Relaxed structures: Cs2Hg3I8

One point defect at a time was put into Cs2Hg3I8: I vacancy (site 2 of 5); Cs vacancy. The perfect cell has 26 atoms. Its lattice was held, and the atoms relaxed.

Cs2Hg3I8 (Cm), relaxed in r2SCAN:
{"group": "Cm", "cell": {"a": 7.518, "b": 22.342, "c": 7.913, "beta": 109.49}, "sites": [["Cs", "4b", 0.494, 0.3664, 0.9968], ["Hg", "2a", 0.295, 0.5, 0.4677], ["Hg", "4b", 0.1375, 0.308, 0.3687], ["I", "2a", 0.129, 0, 0.7425], ["I", "2a", 0.2069, 0.5, 0.1054], ["I", "4b", 0.047, 0.1946, 0.5031], ["I", "4b", 0.049, 0.4049, 0.5513], ["I", "4b", 0.4927, 0.1914, 0.0012]]}

Cs2Hg3I8 (Cm), relaxed in PBEsol:
{"group": "Cm", "cell": {"a": 7.342, "b": 21.859, "c": 7.695, "beta": 109.61}, "sites": [["Cs", "4b", 0.0034, 0.1319, 0.0001], ["Hg", "2a", 0.2182, 0, 0.5358], ["Hg", "4b", 0.3572, 0.1933, 0.628], ["I", "2a", 0.3078, 0, 0.9079], ["I", "2a", 0.3674, 0.5, 0.2654], ["I", "4b", 0.0069, 0.3077, 0.0036], ["I", "4b", 0.4433, 0.3079, 0.49], ["I", "4b", 0.457, 0.0957, 0.4448]]}

A neutral I vacancy (site 2 of 5) in Cs2Hg3I8 (Cm), 26-atom cell, spin-polarized, relaxed in r2SCAN:
25
Lattice="-4.8959 0 -7.4469 -3.7591 11.171 0.0092 10.1405 0 -7.4838" pbc="T T T"
Hg 1.482 4.26 -12.162
Hg -1.214 11.159 -11.388
I 4.239 4.334 -11.18
I 0.501 6.859 -11.196
I 4.193 9.063 -10.815
I 0.35 2.186 -10.724
I -3.425 8.986 -10.72
Cs -4.944 2.989 -7.491
Cs 2.569 3.046 -7.524
I 6.304 4.292 -7.459
Cs -1.203 8.105 -7.532
Cs 6.344 8.201 -7.504
I -1.215 4.242 -7.436
I -4.972 6.898 -7.426
I 2.54 6.911 -7.45
I 7.783 0.009 -6.781
I -3.499 11.163 -6.642
Hg -1.07 4.305 -4.693
Hg -4.859 6.858 -4.685
Hg 2.646 6.923 -4.701
Hg -0.103 0.008 -3.944
I 1.658 4.326 -3.744
I -2.125 6.823 -3.707
I -2.198 2.103 -3.351
I 1.695 0.005 -1.909

A neutral I vacancy (site 2 of 5) in Cs2Hg3I8 (Cm), 26-atom cell, spin-polarized, relaxed in PBEsol:
25
Lattice="-4.7791 0.0002 -7.2359 -3.671 10.9293 0.0098 9.9053 0.0002 -7.2762" pbc="T T T"
Hg 1.512 4.241 -11.77
Hg -1.472 10.906 -11.437
I 4.218 4.186 -10.807
I 0.553 6.788 -10.806
I 0.327 2.166 -10.379
I 4.075 8.847 -10.436
I -3.368 8.758 -10.348
Cs 2.532 2.971 -7.258
I -1.157 4.147 -7.271
I 6.174 4.241 -7.259
I -4.831 6.734 -7.255
Cs -4.816 2.894 -7.235
I 2.504 6.759 -7.238
Cs -1.161 7.936 -7.234
Cs 6.219 8.079 -7.244
I 7.439 0.017 -7.017
I -3.464 10.923 -6.496
Hg -1.023 4.218 -4.542
Hg -4.689 6.697 -4.531
Hg 2.615 6.693 -4.507
Hg -0.163 0.002 -3.805
I 1.679 4.143 -3.579
I -1.999 6.727 -3.544
I -2.177 2.069 -3.179
I 1.736 0.016 -1.866

A neutral Cs vacancy in Cs2Hg3I8 (Cm), 26-atom cell, relaxed in r2SCAN:
25
Lattice="-4.8959 0 -7.4469 -3.7591 11.171 0.0092 10.1405 0 -7.4838" pbc="T T T"
Hg 1.505 4.212 -12.146
Hg 2.401 0.024 -11.485
I 4.271 4.328 -11.108
I 0.52 6.772 -11.136
I -3.331 9.021 -10.8
I 4.149 9.012 -10.836
I 0.452 2.095 -10.693
I 0.59 11.126 -9.577
I -1.122 4.413 -7.457
Cs 6.351 8.179 -7.475
Cs -4.855 2.989 -7.408
I 6.436 4.277 -7.426
I -4.903 6.937 -7.404
I 2.568 6.932 -7.43
Cs -1.132 8.38 -7.389
I 7.609 0.005 -6.758
I -0.102 0.054 -6.787
Hg -0.988 4.285 -4.74
Hg -4.847 6.769 -4.651
Hg 2.701 6.795 -4.711
Hg -3.964 11.15 -4.087
I -2.109 6.819 -3.682
I 1.639 4.38 -3.575
I -2.207 2.17 -3.353
I -2.197 11.152 -2.023

A neutral Cs vacancy in Cs2Hg3I8 (Cm), 26-atom cell, relaxed in PBEsol:
25
Lattice="-4.7791 0.0002 -7.2359 -3.671 10.9293 0.0098 9.9053 0.0002 -7.2762" pbc="T T T"
Hg 1.53 4.169 -11.757
Hg 2.247 0.008 -11.22
I 0.561 6.691 -10.756
I 4.232 4.189 -10.701
I -3.329 8.823 -10.456
I 3.994 8.787 -10.49
I 0.402 2.063 -10.364
I 0.645 10.785 -9.449
I -1.061 4.325 -7.277
Cs -4.705 2.871 -7.151
I 6.353 4.228 -7.235
I -4.763 6.747 -7.221
I 2.519 6.829 -7.239
Cs 6.228 8.061 -7.225
Cs -1.106 8.232 -7.175
I -0.215 0.004 -6.711
I 7.356 0.013 -6.695
Hg -0.935 4.228 -4.571
Hg -4.689 6.602 -4.488
Hg 2.662 6.633 -4.538
Hg -4 10.912 -4.01
I -1.989 6.729 -3.527
I 1.668 4.224 -3.427
I -2.217 2.138 -3.231
I -2.119 10.914 -2.049
